Relaxed structures: ZrVSe2Te2

In a sheet of ZrVSe2Te2, every V atom was replaced by Nb, Mo or Pt. Each began in the structure of ZrVSe2Te2, and the atoms and the in-plane lattice relaxed within its symmetry.

A sheet of ZrVSe2Te2, spin-polarized, relaxed in LDA (VASP):
6
Lattice="3.5642 0 0 0 6.209 0 0 0 16.4712" pbc="T T F"
Se 1.782 5.041 6.513
Se 0 2.211 6.638
Zr 0 6.207 7.994
V 1.782 3.091 8.1
Te 0 4.073 9.885
Te 1.782 1.109 9.954

A sheet of ZrVSe2Te2, spin-polarized, relaxed in r2SCAN (VASP) (doubtful):
6
Lattice="3.7396 0 0 0 6.4524 0 0 0 16.4712" pbc="T T F"
Se 1.87 5.294 6.543
Se 0 2.276 6.658
Zr 0 0.006 7.98
V 1.87 3.222 8.077
Te 1.87 1.101 9.94
Te 0 4.232 9.886

A sheet of ZrVSe2Te2, spin-polarized, relaxed in PBE (SIESTA) (doubtful):
6
Lattice="3.7497 0 0 0 6.4278 0 0 0 16.4712" pbc="T T F"
Se 1.875 5.271 6.518
Se 0 2.27 6.62
Zr 0 0.01 7.978
V 1.875 3.196 8.093
Te 0 4.219 9.906
Te 1.875 1.104 9.969

A sheet of ZrNbSe2Te2, relaxed in LDA (VASP):
6
Lattice="3.6238 0 0 0 6.2897 0 0 0 16.5402" pbc="T T F"
Se 1.812 5.182 6.524
Se 0 2.16 6.568
Nb 1.812 3.142 8.12
Zr 0 6.287 8.056
Te 1.812 1.072 10.005
Te 0 4.171 9.983

A sheet of ZrNbSe2Te2, relaxed in PBEsol (GPAW):
6
Lattice="3.6409 0 0 0 6.3201 0 0 0 16.5402" pbc="T T F"
Se 1.82 5.206 6.516
Se 0 2.169 6.56
Nb 1.82 3.157 8.122
Zr 0 6.317 8.058
Te 1.82 1.08 10.011
Te 0 4.191 9.988

A sheet of ZrNbSe2Te2, relaxed in PBE (SIESTA):
6
Lattice="3.7468 0 0 0 6.5045 0 0 0 16.5402" pbc="T T F"
Se 1.873 5.363 6.517
Se 0 2.229 6.557
Nb 1.873 3.247 8.125
Zr 0 6.502 8.05
Te 1.873 1.108 10.012
Te 0 4.316 9.995

A sheet of ZrMoSe2Te2, unstable to distortion according to a learned potential, relaxed in LDA (VASP) (doubtful):
6
Lattice="3.5422 0 0 0 6.0536 0 0 0 16.521" pbc="T T F"
Se 0 2.132 6.546
Se 1.771 4.972 6.455
Zr 0 6.044 8.026
Mo 1.771 3.002 8.146
Te 1.771 1.031 10.047
Te 0 4.008 9.981

A sheet of ZrMoSe2Te2, unstable to distortion according to a learned potential, relaxed in PBEsol (GPAW):
6
Lattice="3.5594 0 0 0 6.0952 0 0 0 16.521" pbc="T T F"
Se 0 2.143 6.541
Se 1.78 5.008 6.453
Zr 0 6.086 8.029
Mo 1.78 3.023 8.145
Te 1.78 1.042 10.05
Te 0 4.031 9.983

A sheet of ZrMoSe2Te2, unstable to distortion according to a learned potential, relaxed in PBE (SIESTA):
6
Lattice="3.6757 0 0 0 6.3263 0 0 0 16.521" pbc="T T F"
Se 0 2.217 6.537
Se 1.838 5.212 6.474
Zr 0 0.001 8.017
Mo 1.838 3.118 8.147
Te 1.838 1.076 10.047
Te 0 4.191 9.978

A sheet of ZrPtSe2Te2, relaxed in LDA (VASP):
6
Lattice="3.784 0 0 0 6.1899 0 0 0 16.5049" pbc="T T F"
Se 0 2.254 6.463
Se 1.892 5.062 6.809
Zr 0 0.309 8.068
Pt 1.892 2.881 8.126
Te 0 3.983 9.618
Te 1.892 0.986 10.07

A sheet of ZrPtSe2Te2, relaxed in PBEsol (GPAW):
6
Lattice="3.8055 0 0 0 6.2282 0 0 0 16.5049" pbc="T T F"
Se 0 2.261 6.462
Se 1.903 5.098 6.801
Zr 0 0.306 8.068
Pt 1.903 2.906 8.13
Te 0 4.001 9.621
Te 1.903 1 10.072

A sheet of ZrPtSe2Te2, relaxed in r2SCAN (VASP):
6
Lattice="3.8701 0 0 0 6.4254 0 0 0 16.5049" pbc="T T F"
Se 0 2.322 6.516
Se 1.935 5.238 6.794
Zr 0 0.266 8.037
Pt 1.935 3.053 8.155
Te 0 4.126 9.633
Te 1.935 1.059 10.02

A sheet of ZrPtSe2Te2, relaxed in PBE (SIESTA):
6
Lattice="3.8913 0 0 0 6.3781 0 0 0 16.5049" pbc="T T F"
Se 0 2.285 6.441
Se 1.946 5.241 6.762
Zr 0 0.288 8.062
Pt 1.946 3.004 8.129
Te 0 4.107 9.669
Te 1.946 1.02 10.091

A sheet of ZrMoSe2Te2, held on the lattice of ZrVSe2Te2, relaxed in LDA (VASP):
6
Lattice="3.5644 0 0 0 6.2092 0 0 0 16.4712" pbc="T T F"
Se 0 2.181 6.549
Se 1.782 5.086 6.478
Zr 0 0.002 8.002
Mo 1.782 3.067 8.125
Te 0 4.117 9.931
Te 1.782 1.07 9.999

A sheet of ZrMoSe2Te2, held on the lattice of ZrVSe2Te2, relaxed in PBEsol (GPAW):
6
Lattice="3.6314 0 0 0 6.2356 0 0 0 16.4712" pbc="T T F"
Se 1.816 5.12 6.484
Se 0 2.195 6.553
Zr 0 0.002 8.005
Mo 1.816 3.083 8.124
Te 0 4.12 9.926
Te 1.816 1.069 9.992

A sheet of ZrMoSe2Te2, held on the lattice of ZrVSe2Te2, relaxed in PBE (SIESTA):
6
Lattice="3.7495 0 0 0 6.4278 0 0 0 16.4712" pbc="T T F"
Se 0 2.258 6.549
Se 1.875 5.296 6.491
Zr 0 0.008 7.992
Mo 1.875 3.164 8.129
Te 0 4.253 9.929
Te 1.875 1.09 9.994
